Relaxed structures: HfZrSTeSe2

Biaxial strain was applied to HfZrSTeSe2 in the (100) plane. Positive strain is tensile. Indices refer to the conventional cell of the ordered crystal (Pm). The atoms and the rest of the lattice relaxed, so that the only stress is the imposed one.

HfZrSTeSe2 (Pm), relaxed in rev-vdW-DF2 (VASP):
{"group": "Pm", "cell": {"a": 6.329, "b": 3.76, "c": 6.526, "beta": 91.09}, "sites": [["Hf", "1b", 0.9886, 0.5, 0.4908], ["S", "1b", 0.7646, 0.5, 0.1662], ["Se", "1a", 0.2422, 0, 0.3404], ["Se", "1a", 0.744, 0, 0.6591], ["Te", "1b", 0.2815, 0.5, 0.8375], ["Zr", "1a", 0.9791, 0, 0.006]]}

HfZrSTeSe2 (Pm), -0.75% biaxial strain in the (100) plane, relaxed in r2SCAN+D3(BJ) (VASP):
{"group": "Pm", "cell": {"a": 6.38, "b": 3.758, "c": 6.512, "beta": 91.08}, "sites": [["Hf", "1b", 0.989, 0.5, 0.4911], ["S", "1b", 0.769, 0.5, 0.1667], ["Se", "1a", 0.2364, 0, 0.3409], ["Se", "1a", 0.7488, 0, 0.6585], ["Te", "1b", 0.2769, 0.5, 0.8376], ["Zr", "1a", 0.9798, 0, 0.0052]]}

HfZrSTeSe2 (Pm), -0.75% biaxial strain in the (100) plane, relaxed in rev-vdW-DF2 (VASP):
{"group": "Pm", "cell": {"a": 6.355, "b": 3.73, "c": 6.478, "beta": 91.17}, "sites": [["Hf", "1b", 0.9885, 0.5, 0.491], ["S", "1b", 0.7635, 0.5, 0.1658], ["Se", "1a", 0.243, 0, 0.3408], ["Se", "1a", 0.7427, 0, 0.6588], ["Te", "1b", 0.2827, 0.5, 0.8378], ["Zr", "1a", 0.9795, 0, 0.0057]]}

HfZrSTeSe2 (Pm), -1.5% biaxial strain in the (100) plane, relaxed in r2SCAN+D3(BJ) (VASP):
{"group": "Pm", "cell": {"a": 6.404, "b": 3.729, "c": 6.463, "beta": 91.1}, "sites": [["Hf", "1b", 0.989, 0.5, 0.4914], ["S", "1b", 0.7679, 0.5, 0.1665], ["Se", "1a", 0.2373, 0, 0.3411], ["Se", "1a", 0.7475, 0, 0.6584], ["Te", "1b", 0.2781, 0.5, 0.8377], ["Zr", "1a", 0.9802, 0, 0.0049]]}

HfZrSTeSe2 (Pm), -1.5% biaxial strain in the (100) plane, relaxed in rev-vdW-DF2 (VASP):
{"group": "Pm", "cell": {"a": 6.379, "b": 3.702, "c": 6.429, "beta": 91.16}, "sites": [["Hf", "1b", 0.9885, 0.5, 0.4912], ["S", "1b", 0.7623, 0.5, 0.1657], ["Se", "1a", 0.244, 0, 0.3408], ["Se", "1a", 0.7414, 0, 0.6588], ["Te", "1b", 0.284, 0.5, 0.8378], ["Zr", "1a", 0.9798, 0, 0.0056]]}

HfZrSTeSe2 (Pm), -2.25% biaxial strain in the (100) plane, relaxed in r2SCAN+D3(BJ) (VASP):
{"group": "Pm", "cell": {"a": 6.413, "b": 3.701, "c": 6.429, "beta": 91.16}, "sites": [["Hf", "1b", 0.4917, 0.5, 0.989], ["S", "1b", 0.1661, 0.5, 0.7669], ["Se", "1a", 0.3414, 0, 0.238], ["Se", "1a", 0.6582, 0, 0.7463], ["Te", "1b", 0.8378, 0.5, 0.2794], ["Zr", "1a", 0.0048, 0, 0.9805]]}

HfZrSTeSe2 (Pm), -2.25% biaxial strain in the (100) plane, relaxed in rev-vdW-DF2 (VASP):
{"group": "Pm", "cell": {"a": 6.38, "b": 3.674, "c": 6.405, "beta": 91.23}, "sites": [["Hf", "1b", 0.4914, 0.5, 0.9884], ["S", "1b", 0.1653, 0.5, 0.7611], ["Se", "1a", 0.3412, 0, 0.2449], ["Se", "1a", 0.6585, 0, 0.7401], ["Te", "1b", 0.8382, 0.5, 0.2854], ["Zr", "1a", 0.0054, 0, 0.98]]}

HfZrSTeSe2 (Pm), -2.25% biaxial strain in the (100) plane, other dimensions held, relaxed in r2SCAN+D3(BJ) (VASP):
{"group": "Pm", "cell": {"a": 6.356, "b": 3.701, "c": 6.413, "beta": 91.02}, "sites": [["Hf", "1b", 0.9893, 0.5, 0.4916], ["S", "1b", 0.7641, 0.5, 0.1669], ["Se", "1a", 0.241, 0, 0.3405], ["Se", "1a", 0.7442, 0, 0.6584], ["Te", "1b", 0.2815, 0.5, 0.8375], ["Zr", "1a", 0.9799, 0, 0.005]]}

HfZrSTeSe2 (Pm), -2.25% biaxial strain in the (100) plane, other dimensions held, relaxed in rev-vdW-DF2 (VASP):
{"group": "Pm", "cell": {"a": 6.326, "b": 3.674, "c": 6.38, "beta": 91.08}, "sites": [["Hf", "1b", 0.9888, 0.5, 0.4913], ["S", "1b", 0.758, 0.5, 0.1663], ["Se", "1a", 0.2482, 0, 0.3403], ["Se", "1a", 0.7378, 0, 0.6588], ["Te", "1b", 0.2877, 0.5, 0.8378], ["Zr", "1a", 0.9795, 0, 0.0056]]}
